Relaxed structures: CuGaSe2

In CuGaSe2, one Cu atom in 8 was replaced by Ti, Cr or Mo. All runs used one cell of 32 atoms, in which the atoms and the lattice relaxed.

Ti substituting for Cu in CuGaSe2 (I-42d), 1 in 8, spin-polarized, relaxed in r2SCAN (our DFT code):
{"group": "I-4", "cell": {"a": 7.999, "c": 22.437}, "sites": [["Cu", "2b", 0, 0, 0.5], ["Cu", "2c", 0, 0.5, 0.25], ["Cu", "2d", 0, 0.5, 0.75], ["Cu", "8g", 0.2453, 0.7477, 0.6256], ["Ga", "4e", 0, 0, 0.249], ["Ga", "4f", 0, 0.5, 0.5022], ["Ga", "8g", 0.2439, 0.247, 0.6282], ["Se", "8g", 0.0007, 0.7426, 0.0663], ["Se", "8g", 0.0013, 0.7548, 0.5629], ["Se", "8g", 0.0028, 0.2533, 0.8121], ["Se", "8g", 0.0067, 0.2507, 0.3112], ["Ti", "2a", 0, 0, 0]]}

Ti substituting for Cu in CuGaSe2 (I-42d), 1 in 8, spin-polarized, relaxed in PBEsol (our DFT code):
{"group": "I-4", "cell": {"a": 7.944, "c": 22.349}, "sites": [["Cu", "2b", 0, 0, 0.5], ["Cu", "2c", 0, 0.5, 0.25], ["Cu", "2d", 0, 0.5, 0.75], ["Cu", "8g", 0.2453, 0.7469, 0.6254], ["Ga", "4e", 0, 0, 0.2494], ["Ga", "4f", 0, 0.5, 0.5023], ["Ga", "8g", 0.2445, 0.2473, 0.6282], ["Se", "8g", 0.0031, 0.7567, 0.5628], ["Se", "8g", 0.0036, 0.7474, 0.0656], ["Se", "8g", 0.0052, 0.2553, 0.8118], ["Se", "8g", 0.0099, 0.2534, 0.3114], ["Ti", "2a", 0, 0, 0]]}

Ti substituting for Cu in CuGaSe2 (I-42d), 1 in 8, spin-polarized, relaxed in r2SCAN+rVV10 (our DFT code):
{"group": "I-4", "cell": {"a": 7.963, "c": 22.33}, "sites": [["Cu", "2b", 0, 0, 0.5], ["Cu", "2c", 0, 0.5, 0.25], ["Cu", "2d", 0, 0.5, 0.75], ["Cu", "8g", 0.2454, 0.7475, 0.6255], ["Ga", "4e", 0, 0, 0.2489], ["Ga", "4f", 0, 0.5, 0.5022], ["Ga", "8g", 0.2437, 0.2466, 0.6283], ["Se", "8g", 0.0008, 0.7425, 0.0663], ["Se", "8g", 0.0016, 0.7549, 0.5628], ["Se", "8g", 0.003, 0.2536, 0.8121], ["Se", "8g", 0.0075, 0.2509, 0.3111], ["Ti", "2a", 0, 0, 0]]}

Ti substituting for Cu in CuGaSe2 (I-42d), 1 in 8, spin-polarized, relaxed in HSE06 (our DFT code):
{"group": "I-4", "cell": {"a": 8.059, "c": 22.481}, "sites": [["Cu", "2b", 0, 0, 0.5], ["Cu", "2c", 0, 0.5, 0.25], ["Cu", "2d", 0, 0.5, 0.75], ["Cu", "8g", 0.2449, 0.7483, 0.6257], ["Ga", "4e", 0, 0, 0.2491], ["Ga", "4f", 0, 0.5, 0.502], ["Ga", "8g", 0.2436, 0.2476, 0.6281], ["Se", "8g", 0.0004, 0.2505, 0.8121], ["Se", "8g", 0.0011, 0.2485, 0.5627], ["Se", "8g", 0.002, 0.2598, 0.0663], ["Se", "8g", 0.0033, 0.2483, 0.3113], ["Ti", "2a", 0, 0, 0]]}

Ti substituting for Cu in CuGaSe2 (I-42d), 1 in 8, spin-polarized, relaxed in HISS (our DFT code):
{"group": "I-4", "cell": {"a": 8.033, "c": 22.318}, "sites": [["Cu", "2b", 0, 0, 0.5], ["Cu", "2c", 0, 0.5, 0.25], ["Cu", "2d", 0, 0.5, 0.75], ["Cu", "8g", 0.2446, 0.7487, 0.6259], ["Ga", "4e", 0, 0, 0.2487], ["Ga", "4f", 0, 0.5, 0.5019], ["Ga", "8g", 0.2435, 0.247, 0.6281], ["Se", "8g", 0.0013, 0.7508, 0.8124], ["Se", "8g", 0.0017, 0.2464, 0.311], ["Se", "8g", 0.0025, 0.25, 0.5627], ["Se", "8g", 0.0034, 0.2628, 0.0668], ["Ti", "2a", 0, 0, 0]]}

Cr substituting for Cu in CuGaSe2 (I-42d), 1 in 8, spin-polarized, relaxed in r2SCAN (our DFT code):
{"group": "I-4", "cell": {"a": 7.978, "c": 22.262}, "sites": [["Cr", "2a", 0, 0, 0], ["Cu", "2b", 0, 0, 0.5], ["Cu", "2c", 0, 0.5, 0.25], ["Cu", "2d", 0, 0.5, 0.75], ["Cu", "8g", 0.245, 0.7502, 0.6262], ["Ga", "4e", 0, 0, 0.2485], ["Ga", "4f", 0, 0.5, 0.5], ["Ga", "8g", 0.2471, 0.2472, 0.6261], ["Se", "8g", 0.0007, 0.253, 0.8128], ["Se", "8g", 0.0013, 0.752, 0.5622], ["Se", "8g", 0.0023, 0.7424, 0.0661], ["Se", "8g", 0.0028, 0.2495, 0.3111]]}

Cr substituting for Cu in CuGaSe2 (I-42d), 1 in 8, spin-polarized, relaxed in PBEsol (our DFT code):
{"group": "I-4", "cell": {"a": 7.918, "c": 22.219}, "sites": [["Cr", "2a", 0, 0, 0], ["Cu", "2b", 0, 0, 0.5], ["Cu", "2c", 0, 0.5, 0.25], ["Cu", "2d", 0, 0.5, 0.75], ["Cu", "8g", 0.2454, 0.7499, 0.6261], ["Ga", "4e", 0, 0, 0.2487], ["Ga", "4f", 0, 0.5, 0.5003], ["Ga", "8g", 0.2472, 0.2475, 0.6261], ["Se", "8g", 0.0031, 0.2552, 0.8127], ["Se", "8g", 0.0035, 0.7544, 0.5623], ["Se", "8g", 0.0048, 0.746, 0.0656], ["Se", "8g", 0.0053, 0.2522, 0.3113]]}

Cr substituting for Cu in CuGaSe2 (I-42d), 1 in 8, spin-polarized, relaxed in r2SCAN+rVV10 (our DFT code):
{"group": "I-4", "cell": {"a": 7.94, "c": 22.159}, "sites": [["Cr", "2a", 0, 0, 0], ["Cu", "2b", 0, 0, 0.5], ["Cu", "2c", 0, 0.5, 0.25], ["Cu", "2d", 0, 0.5, 0.75], ["Cu", "8g", 0.2447, 0.7503, 0.6262], ["Ga", "4e", 0, 0, 0.2483], ["Ga", "4f", 0, 0.5, 0.0001], ["Ga", "8g", 0.2471, 0.7529, 0.374], ["Se", "8g", 0.0009, 0.2534, 0.8129], ["Se", "8g", 0.0015, 0.7523, 0.5622], ["Se", "8g", 0.0028, 0.7426, 0.0662], ["Se", "8g", 0.0031, 0.2497, 0.311]]}

Cr substituting for Cu in CuGaSe2 (I-42d), 1 in 8, spin-polarized, relaxed in HSE06 (our DFT code):
{"group": "I-4", "cell": {"a": 8.038, "c": 22.232}, "sites": [["Cr", "2a", 0, 0, 0], ["Cu", "2b", 0, 0, 0.5], ["Cu", "2c", 0, 0.5, 0.25], ["Cu", "2d", 0, 0.5, 0.75], ["Cu", "8g", 0.2452, 0.7504, 0.6261], ["Ga", "4e", 0, 0, 0.2485], ["Ga", "4f", 0, 0.5, 0.0003], ["Ga", "8g", 0.2475, 0.7522, 0.3742], ["Se", "8g", 0.0001, 0.2596, 0.0659], ["Se", "8g", 0.0002, 0.753, 0.3112], ["Se", "8g", 0.0015, 0.2509, 0.5622], ["Se", "8g", 0.0018, 0.7498, 0.8129]]}

Cr substituting for Cu in CuGaSe2 (I-42d), 1 in 8, spin-polarized, relaxed in HISS (our DFT code):
{"group": "I-4", "cell": {"a": 8.007, "c": 22.082}, "sites": [["Cr", "2a", 0, 0, 0], ["Cu", "2b", 0, 0, 0.5], ["Cu", "2c", 0, 0.5, 0.25], ["Cu", "2d", 0, 0.5, 0.75], ["Cu", "8g", 0.2451, 0.7505, 0.6261], ["Ga", "4e", 0, 0, 0.2484], ["Ga", "4f", 0, 0.5, 0.0004], ["Ga", "8g", 0.2473, 0.7525, 0.3741], ["Se", "8g", 0.0015, 0.7545, 0.3111], ["Se", "8g", 0.0016, 0.262, 0.0662], ["Se", "8g", 0.0028, 0.2522, 0.5621], ["Se", "8g", 0.0033, 0.751, 0.8129]]}

Mo substituting for Cu in CuGaSe2 (I-42d), 1 in 8, relaxed in r2SCAN (our DFT code):
{"group": "I-4", "cell": {"a": 7.977, "c": 22.389}, "sites": [["Cu", "2b", 0, 0, 0.5], ["Cu", "2c", 0, 0.5, 0.25], ["Cu", "2d", 0, 0.5, 0.75], ["Cu", "8g", 0.2444, 0.7468, 0.6256], ["Ga", "4e", 0, 0, 0.2497], ["Ga", "4f", 0, 0.5, 0.5009], ["Ga", "8g", 0.2477, 0.2483, 0.6272], ["Mo", "2a", 0, 0, 0], ["Se", "8g", 0.0008, 0.2468, 0.5627], ["Se", "8g", 0.0021, 0.2531, 0.8119], ["Se", "8g", 0.0047, 0.7541, 0.0643], ["Se", "8g", 0.0064, 0.2519, 0.312]]}

Mo substituting for Cu in CuGaSe2 (I-42d), 1 in 8, relaxed in PBEsol (our DFT code):
{"group": "I-4", "cell": {"a": 7.928, "c": 22.319}, "sites": [["Cu", "2b", 0, 0, 0.5], ["Cu", "2c", 0, 0.5, 0.25], ["Cu", "2d", 0, 0.5, 0.75], ["Cu", "8g", 0.2434, 0.7462, 0.6257], ["Ga", "4e", 0, 0, 0.2499], ["Ga", "4f", 0, 0.5, 0.501], ["Ga", "8g", 0.2479, 0.7516, 0.3729], ["Mo", "2a", 0, 0, 0], ["Se", "8g", 0.001, 0.7557, 0.5627], ["Se", "8g", 0.0041, 0.2551, 0.8117], ["Se", "8g", 0.0082, 0.7569, 0.0641], ["Se", "8g", 0.0093, 0.2545, 0.312]]}

Mo substituting for Cu in CuGaSe2 (I-42d), 1 in 8, relaxed in vdW-DF3-opt2 (Quantum ESPRESSO):
{"group": "I-4", "cell": {"a": 7.998, "c": 22.521}, "sites": [["Cu", "2b", 0, 0, 0.5], ["Cu", "2c", 0, 0.5, 0.25], ["Cu", "2d", 0, 0.5, 0.75], ["Cu", "8g", 0.2425, 0.7461, 0.6259], ["Ga", "4e", 0, 0, 0.2501], ["Ga", "4f", 0, 0.5, 0.5012], ["Ga", "8g", 0.2481, 0.7513, 0.3727], ["Mo", "2a", 0, 0, 0], ["Se", "8g", 0.0003, 0.7559, 0.5629], ["Se", "8g", 0.004, 0.2548, 0.8115], ["Se", "8g", 0.0085, 0.7577, 0.0641], ["Se", "8g", 0.0092, 0.2545, 0.312]]}

Mo substituting for Cu in CuGaSe2 (I-42d), 1 in 8, relaxed in r2SCAN+rVV10 (our DFT code):
{"group": "I-4", "cell": {"a": 7.939, "c": 22.282}, "sites": [["Cu", "2b", 0, 0, 0.5], ["Cu", "2c", 0, 0.5, 0.25], ["Cu", "2d", 0, 0.5, 0.75], ["Cu", "8g", 0.2443, 0.7467, 0.6254], ["Ga", "4e", 0, 0, 0.2496], ["Ga", "4f", 0, 0.5, 0.5007], ["Ga", "8g", 0.2477, 0.2478, 0.6272], ["Mo", "2a", 0, 0, 0], ["Se", "8g", 0.0007, 0.2467, 0.5626], ["Se", "8g", 0.0022, 0.2534, 0.812], ["Se", "8g", 0.0049, 0.7535, 0.0645], ["Se", "8g", 0.0071, 0.252, 0.312]]}
